Relaxed structures: TlS

Hydrostatic pressure was applied to TlS. The atoms and the lattice relaxed at each pressure.

TlS (I4/mcm), at 2 GPa, relaxed in r2SCAN (VASP):
{"group": "I4/mcm", "cell": {"a": 7.686, "c": 6.821}, "sites": [["S", "8h", 0.1759, 0.3241, 0.5], ["Tl", "4a", 0, 0, 0.25], ["Tl", "4b", 0, 0.5, 0.25]]}

TlS (I4/mcm), at 2 GPa, relaxed in PBEsol (VASP):
{"group": "I4/mcm", "cell": {"a": 7.534, "c": 6.736}, "sites": [["S", "8h", 0.1805, 0.3195, 0.5], ["Tl", "4a", 0, 0, 0.25], ["Tl", "4b", 0, 0.5, 0.25]]}

TlS (I4/mcm), at 4 GPa, relaxed in r2SCAN (VASP):
{"group": "I4/mcm", "cell": {"a": 7.545, "c": 6.759}, "sites": [["S", "8h", 0.1793, 0.3207, 0.5], ["Tl", "4a", 0, 0, 0.25], ["Tl", "4b", 0, 0.5, 0.25]]}

TlS (I4/mcm), at 4 GPa, relaxed in PBEsol (VASP):
{"group": "I4/mcm", "cell": {"a": 7.403, "c": 6.677}, "sites": [["S", "8h", 0.1839, 0.3161, 0.5], ["Tl", "4a", 0, 0, 0.25], ["Tl", "4b", 0, 0.5, 0.25]]}

TlS (I4/mcm), at 8 GPa, relaxed in r2SCAN (VASP):
{"group": "I4/mcm", "cell": {"a": 7.338, "c": 6.663}, "sites": [["S", "8h", 0.1844, 0.3156, 0.5], ["Tl", "4a", 0, 0, 0.25], ["Tl", "4b", 0, 0.5, 0.25]]}

TlS (I4/mcm), at 8 GPa, relaxed in PBEsol (VASP):
{"group": "I4/mcm", "cell": {"a": 7.166, "c": 6.607}, "sites": [["S", "8h", 0.1911, 0.3089, 0.5], ["Tl", "4a", 0, 0, 0.25], ["Tl", "4b", 0, 0.5, 0.25]]}
